Relaxed structures: GeBiSbTe4

Biaxial strain was applied to a sheet of GeBiSbTe4 in its plane. Positive strain is tensile. Only the atoms relaxed in the strained cells.

A sheet of GeBiSbTe4, relaxed in HSE06 (VASP):
14
Lattice="4.2544 0 0 0 7.376 0 0 0 24.1473" pbc="T T F"
Te 2.127 3.703 6.501
Te 0 7.329 6.467
Sb 2.127 6.104 8.066
Bi 0 2.465 8.348
Te 0 4.976 10.221
Te 2.127 1.161 10.318
Bi 2.127 3.661 12.176
Sb 0 0.029 12.506
Te 0 2.455 14.065
Te 2.127 6.155 14.105
Ge 2.127 1.237 16.315
Ge 0 4.947 16.334
Te 0 0.01 17.707
Te 2.127 3.712 17.691

A sheet of GeBiSbTe4, relaxed in r2SCAN (VASP):
14
Lattice="4.2801 0 0 0 7.4203 0 0 0 24.1473" pbc="T T F"
Te 0 7.379 6.436
Te 2.14 3.733 6.467
Sb 2.14 6.151 8.065
Bi 0 2.48 8.308
Te 0 4.999 10.214
Te 2.14 1.178 10.304
Bi 2.14 3.697 12.199
Sb 0 0.032 12.477
Te 0 2.467 14.077
Te 2.14 6.2 14.108
Ge 2.14 1.231 16.351
Ge 0 4.965 16.361
Te 2.14 3.722 17.717
Te 0 7.418 17.737

A sheet of GeBiSbTe4, +1.2% biaxial strain in its plane, relaxed in HSE06 (VASP):
14
Lattice="4.3059 0 0 0 7.4654 0 0 0 24.1473" pbc="T T F"
Te 0 7.403 6.537
Te 2.153 3.76 6.557
Sb 2.153 6.173 8.116
Bi 0 2.498 8.379
Te 0 5.019 10.247
Te 2.153 1.192 10.329
Bi 2.153 3.703 12.184
Sb 0 0.033 12.497
Te 0 2.473 14.044
Te 2.153 6.244 14.075
Ge 2.153 1.249 16.282
Ge 0 5.01 16.293
Te 2.153 3.761 17.629
Te 0 0.005 17.652

A sheet of GeBiSbTe4, +1.2% biaxial strain in its plane, relaxed in PBEsol (GPAW):
14
Lattice="4.2687 0 0 0 7.4032 0 0 0 24.1473" pbc="T T F"
Te 2.134 3.758 6.609
Te 0 7.355 6.614
Sb 2.134 6.159 8.275
Bi 0 2.48 8.383
Te 0 4.998 10.313
Te 2.134 1.171 10.375
Bi 2.134 3.695 12.295
Sb 0 0.02 12.438
Te 0 2.442 14.114
Te 2.134 6.197 14.109
Ge 2.134 1.221 16.144
Ge 0 4.939 16.138
Te 2.134 3.704 17.497
Te 0 7.386 17.516

A sheet of GeBiSbTe4, +1.2% biaxial strain in its plane, relaxed in r2SCAN (VASP):
14
Lattice="4.3311 0 0 0 7.5093 0 0 0 24.1473" pbc="T T F"
Te 2.166 3.79 6.526
Te 0 7.455 6.508
Sb 2.166 6.221 8.12
Bi 0 2.512 8.338
Te 0 5.045 10.243
Te 2.166 1.205 10.317
Bi 2.166 3.737 12.21
Sb 0 0.034 12.466
Te 0 2.484 14.058
Te 2.166 6.284 14.079
Ge 2.166 1.247 16.309
Ge 0 5.028 16.318
Te 2.166 3.771 17.655
Te 0 7.506 17.675

A sheet of GeBiSbTe4, +2.4% biaxial strain in its plane, relaxed in HSE06 (VASP):
14
Lattice="4.3569 0 0 0 7.5539 0 0 0 24.1473" pbc="T T F"
Te 2.178 3.818 6.617
Te 0 7.475 6.605
Sb 2.178 6.239 8.162
Bi 0 2.531 8.415
Te 2.178 1.225 10.344
Te 0 5.058 10.274
Bi 2.178 3.738 12.188
Sb 0 0.036 12.499
Te 0 2.489 14.026
Te 2.178 6.33 14.05
Ge 2.178 1.264 16.241
Ge 0 5.077 16.248
Te 0 0.004 17.59
Te 2.178 3.814 17.562

A sheet of GeBiSbTe4, +2.4% biaxial strain in its plane, relaxed in PBEsol (GPAW):
14
Lattice="4.3193 0 0 0 7.491 0 0 0 24.1473" pbc="T T F"
Te 2.16 3.811 6.671
Te 0 7.433 6.682
Sb 2.16 6.23 8.325
Bi 0 2.511 8.417
Te 0 5.048 10.337
Te 2.16 1.195 10.389
Bi 2.16 3.737 12.299
Sb 0 0.021 12.43
Te 0 2.462 14.089
Te 2.16 6.277 14.079
Ge 2.16 1.235 16.109
Ge 0 5 16.097
Te 2.16 3.751 17.437
Te 0 7.471 17.46

A sheet of GeBiSbTe4, +2.4% biaxial strain in its plane, relaxed in r2SCAN (VASP):
14
Lattice="4.3824 0 0 0 7.5984 0 0 0 24.1473" pbc="T T F"
Te 2.191 3.845 6.576
Te 0 7.53 6.567
Sb 2.191 6.288 8.155
Bi 0 2.547 8.369
Te 2.191 1.237 10.326
Te 0 5.089 10.263
Bi 2.191 3.777 12.208
Sb 0 0.04 12.464
Te 0 2.504 14.036
Te 2.191 6.37 14.05
Ge 2.191 1.261 16.285
Ge 0 5.088 16.287
Te 2.191 3.821 17.605
Te 0 7.59 17.628

A sheet of GeBiSbTe4, +3.6% biaxial strain in its plane, relaxed in HSE06 (VASP):
14
Lattice="4.408 0 0 0 7.6424 0 0 0 24.1473" pbc="T T F"
Te 2.204 3.876 6.667
Te 0 7.543 6.668
Sb 2.204 6.303 8.198
Bi 0 2.568 8.446
Te 0 5.09 10.299
Te 2.204 1.266 10.354
Bi 2.204 3.773 12.19
Sb 0 0.044 12.502
Te 0 2.504 14.008
Te 2.204 6.422 14.025
Ge 2.204 1.274 16.212
Ge 0 5.146 16.212
Te 0 -0.001 17.541
Te 2.204 3.868 17.5

A sheet of GeBiSbTe4, +3.6% biaxial strain in its plane, relaxed in PBEsol (GPAW):
14
Lattice="4.37 0 0 0 7.5788 0 0 0 24.1473" pbc="T T F"
Te 2.185 3.863 6.734
Te 0 7.51 6.751
Sb 2.185 6.299 8.371
Bi 0 2.541 8.454
Te 2.185 1.22 10.405
Te 0 5.096 10.361
Bi 2.185 3.779 12.3
Sb 0 0.024 12.423
Te 2.185 6.359 14.047
Te 0 2.482 14.062
Ge 2.185 1.248 16.074
Ge 0 5.063 16.057
Te 2.185 3.8 17.376
Te 0 7.556 17.405

A sheet of GeBiSbTe4, +3.6% biaxial strain in its plane, relaxed in r2SCAN (VASP):
14
Lattice="4.4338 0 0 0 7.6874 0 0 0 24.1473" pbc="T T F"
Te 2.217 3.899 6.637
Te 0 7.602 6.637
Sb 2.217 6.351 8.197
Bi 0 2.579 8.411
Te 2.217 1.271 10.343
Te 0 5.126 10.293
Bi 2.217 3.811 12.212
Sb 0 0.043 12.471
Te 0 2.52 14.018
Te 2.217 6.457 14.027
Ge 2.217 1.277 16.238
Ge 0 5.162 16.238
Te 2.217 3.878 17.532
Te 0 7.681 17.565
